Relaxed structures: BaMg2S3

In BaMg2S3, a fraction x of the S atoms was replaced by Se. Every composition used one cell of 12 atoms with 6 of these sites, and the atoms and the lattice relaxed.

BaMg2S3 (Immm), relaxed in rMS-RPBEl (VASP):
{"group": "Immm", "cell": {"a": 4.146, "b": 5.26, "c": 13.11}, "sites": [["Ba", "2a", 0, 0, 0], ["Mg", "4i", 0, 0, 0.3099], ["S", "2c", 0, 0, 0.5], ["S", "4j", 0, 0.5, 0.3002]]}

BaMg2SeS2 (Immm), relaxed in HSE06 (our DFT code):
{"group": "Immm", "cell": {"a": 4.126, "b": 5.263, "c": 13.305}, "sites": [["Ba", "2a", 0, 0, 0], ["Mg", "4i", 0, 0, 0.3042], ["S", "4j", 0, 0.5, 0.3012], ["Se", "2c", 0, 0, 0.5]]}

BaMg2SeS2 (Immm), relaxed in PBEsol (our DFT code):
{"group": "Immm", "cell": {"a": 4.074, "b": 5.228, "c": 13.261}, "sites": [["Ba", "2a", 0, 0, 0], ["Mg", "4i", 0, 0, 0.3043], ["S", "4j", 0, 0.5, 0.304], ["Se", "2c", 0, 0, 0.5]]}

BaMg2SeS2 (Immm), relaxed in rMS-RPBEl (VASP):
{"group": "Immm", "cell": {"a": 4.18, "b": 5.312, "c": 13.461}, "sites": [["Ba", "2a", 0, 0, 0], ["Mg", "4i", 0, 0, 0.3042], ["S", "4j", 0, 0.5, 0.3005], ["Se", "2c", 0, 0, 0.5]]}

BaMg2Se2S (Imm2), relaxed in HSE06 (our DFT code):
{"group": "Imm2", "cell": {"a": 4.177, "b": 5.374, "c": 13.477}, "sites": [["Ba", "2a", 0, 0, 0.0059], ["Mg", "2a", 0, 0, 0.3037], ["Mg", "2a", 0, 0, 0.6899], ["S", "2b", 0, 0.5, 0.698], ["Se", "2a", 0, 0, 0.4991], ["Se", "2b", 0, 0.5, 0.3034]]}

BaMg2Se2S (Imm2), relaxed in PBEsol (our DFT code):
{"group": "Imm2", "cell": {"a": 4.122, "b": 5.333, "c": 13.445}, "sites": [["Ba", "2a", 0, 0, 0.0062], ["Mg", "2a", 0, 0, 0.3036], ["Mg", "2a", 0, 0, 0.6897], ["S", "2b", 0, 0.5, 0.6954], ["Se", "2a", 0, 0, 0.4989], ["Se", "2b", 0, 0.5, 0.3062]]}

BaMg2Se2S (Imm2), relaxed in r2SCAN (our DFT code):
{"group": "Imm2", "cell": {"a": 4.186, "b": 5.384, "c": 13.476}, "sites": [["Ba", "2a", 0, 0, 0.0057], ["Mg", "2a", 0, 0, 0.3039], ["Mg", "2a", 0, 0, 0.6899], ["S", "2b", 0, 0.5, 0.6984], ["Se", "2a", 0, 0, 0.4992], ["Se", "2b", 0, 0.5, 0.3029]]}

BaMg2Se2S (Imm2), relaxed in rMS-RPBEl (VASP):
{"group": "Imm2", "cell": {"a": 4.233, "b": 5.427, "c": 13.626}, "sites": [["Ba", "2a", 0, 0, 0.0059], ["Mg", "2a", 0, 0, 0.3038], ["Mg", "2a", 0, 0, 0.6899], ["S", "2b", 0, 0.5, 0.6987], ["Se", "2a", 0, 0, 0.4992], ["Se", "2b", 0, 0.5, 0.3027]]}

Ba2Mg4Se5S (C2), relaxed in PBEsol (our DFT code):
{"group": "C2", "cell": {"a": 6.798, "b": 13.528, "c": 6.797, "beta": 104.6}, "sites": [["Ba", "4c", 0.2466, 0.2528, 0.2513], ["Mg", "4c", 0.2444, 0.4399, 0.7566], ["Mg", "4c", 0.2446, 0.5569, 0.2438], ["S", "2a", 0, 0.4466, 0], ["Se", "2a", 0, 0.0555, 0], ["Se", "2b", 0, 0.5563, 0.5], ["Se", "2b", 0, 0.9436, 0.5], ["Se", "4c", 0.2499, 0.2495, 0.7541]]}

Ba2Mg4Se5S (C2), relaxed in r2SCAN (our DFT code):
{"group": "C2", "cell": {"a": 6.879, "b": 13.554, "c": 6.878, "beta": 104.27}, "sites": [["Ba", "4c", 0.2472, 0.2525, 0.2514], ["Mg", "4c", 0.2442, 0.44, 0.7566], ["Mg", "4c", 0.2451, 0.557, 0.244], ["S", "2a", 0, 0.4499, 0], ["Se", "2a", 0, 0.0523, 0], ["Se", "2b", 0, 0.5534, 0.5], ["Se", "2b", 0, 0.9462, 0.5], ["Se", "4c", 0.2491, 0.2496, 0.7543]]}

Ba2Mg4Se5S (C2), relaxed in rMS-RPBEl (VASP):
{"group": "C2", "cell": {"a": 6.945, "b": 13.702, "c": 6.944, "beta": 104.08}, "sites": [["Ba", "4c", 0.2473, 0.2525, 0.2517], ["Mg", "4c", 0.244, 0.44, 0.7569], ["Mg", "4c", 0.2451, 0.5569, 0.2438], ["S", "2a", 0, 0.4508, 0], ["Se", "2a", 0, 0.0519, 0], ["Se", "2b", 0, 0.5532, 0.5], ["Se", "2b", 0, 0.9462, 0.5], ["Se", "4c", 0.2481, 0.2496, 0.7548]]}

BaMg2Se3 (Immm), relaxed in HSE06 (our DFT code):
{"group": "Immm", "cell": {"a": 4.244, "b": 5.475, "c": 13.632}, "sites": [["Ba", "2a", 0, 0, 0], ["Mg", "4i", 0, 0, 0.3099], ["Se", "2c", 0, 0, 0.5], ["Se", "4j", 0, 0.5, 0.3033]]}

BaMg2Se3 (Immm), relaxed in PBEsol (our DFT code):
{"group": "Immm", "cell": {"a": 4.185, "b": 5.429, "c": 13.613}, "sites": [["Ba", "2a", 0, 0, 0], ["Mg", "4i", 0, 0, 0.31], ["Se", "2c", 0, 0, 0.5], ["Se", "4j", 0, 0.5, 0.3059]]}

BaMg2Se3 (Immm), relaxed in r2SCAN (our DFT code):
{"group": "Immm", "cell": {"a": 4.251, "b": 5.483, "c": 13.631}, "sites": [["Ba", "2a", 0, 0, 0], ["Mg", "4i", 0, 0, 0.3099], ["Se", "2c", 0, 0, 0.5], ["Se", "4j", 0, 0.5, 0.3029]]}

BaMg2Se3 (Immm), relaxed in rMS-RPBEl (VASP):
{"group": "Immm", "cell": {"a": 4.302, "b": 5.53, "c": 13.776}, "sites": [["Ba", "2a", 0, 0, 0], ["Mg", "4i", 0, 0, 0.3099], ["Se", "2c", 0, 0, 0.5], ["Se", "4j", 0, 0.5, 0.3026]]}
